Computed properties of MoZrTi2O8 (P422)

MoZrTi2O8 was derived from HfZrTi2O8 (P222; itself made from HfO2 by substitution) by replacing Hf by Ta, then replacing Ta by Mo.

How was it computed?
The geometry is from r2SCAN (VASP, 520 eV cutoff) under symmetry constraints. Single-point runs followed with the hybrid HSE06 (VASP). Values from PBEsol (VASP) and the machine-learned potential CHGNet 0.3.0 follow a separate relaxation.

Computing times, on virtual CPUs of a shared Intel Xeon server
Method | k-points | One run
r2SCAN (VASP) | 6×6×6 | not given
PBEsol (VASP) | 6×6×6 | not given
HSE06 (VASP) | 6×6×6 | not given
CHGNet 0.3.0 | n/a | under 1 s on 1 CPU
PBEsol+DMFT (w2dynamics) | 8×8×8 | 19 min on 8 CPUs
One run is the wall time to compute the 12-atom cell from scratch, at fixed geometry with those k-points, plus any analysis of its bands, orbitals and charges, which differs between methods. HSE06 (VASP) takes its exact exchange from every second k-point along each axis. DMFT's k-points and times are for primitive cells, which can have fewer atoms, and one run covers its bands and all the iterations of its loop.

A machine-learned potential finds that this structure, once disturbed, distorts and gains at least 11 meV per atom. Optical values are for the mean permittivity over polarisations, from direct transitions, broadened by 0.1 eV or more, and lack excitons, local fields and phonons. They have a k-mesh of their own (12×12×12), which can leave them a few per cent off. The onset of absorption is not the band gap. In tests on known crystals, it was typically 23% too low in PBEsol and 8% too low in r2SCAN. Where d or f shells are partly filled, semilocal DFT can put their empty levels several eV too low, or make an insulator a metal, and the spectrum is then far off. In tests on transparent crystals, the index at 589 nm was typically 11% too high in PBEsol and 6% too high in r2SCAN. The spins were started parallel, and another order may lie lower.

Where are the atoms?
Tetragonal, P422 (No. 89), with a = 5.005 Å, c = 4.881 Å
O 8p (0.301, 0.205, 0.253)
Ti 2e (0, 1/2, 0)
Zr 1b (0, 0, 1/2)
Mo 1d (1/2, 1/2, 1/2)

What is known of its stability?
At 0 K, CHGNet 0.3.0 finds no imaginary vibration at the zone centre.

What does the calculation predict?
Property | r2SCAN | HSE06 | PBEsol | CHGNet 0.3.0
Band gap (eV) | 0.46 | 1.79 | 0.00 | n/a
Formation energy (eV/atom) | −3.047 | n/a | −2.832 | n/a
Spin moment per atom (μB) | 0.17 | 0.17 | 0.17 | n/a
Volume per atom (Å³) | 10.19 | n/a | 10.03 | 10.67
Onset of strong absorption (10 per μm), in eV | 3.61 | n/a | n/a | n/a
Reflectance at 589 nm (%) | 20.1 | n/a | 21.3 | n/a

In r2SCAN the valence edge is mainly Mo d and O p; the conduction edge is mainly Ti d and Mo d. Dynamical mean-field theory (PBEsol+DMFT in w2dynamics; U = 3.7 eV and J = 0.53 eV on Mo d; a static U of 8 eV on O p) describes the paramagnet at 600 K. Such results depend on U and J, and a gap is typically 0.6 eV off. The paramagnet is an insulator, whose states are 73% Mo d just below the gap and 7% just above. It has a gap of about 0.8 eV and unscreened d moments of up to 1.8 μB.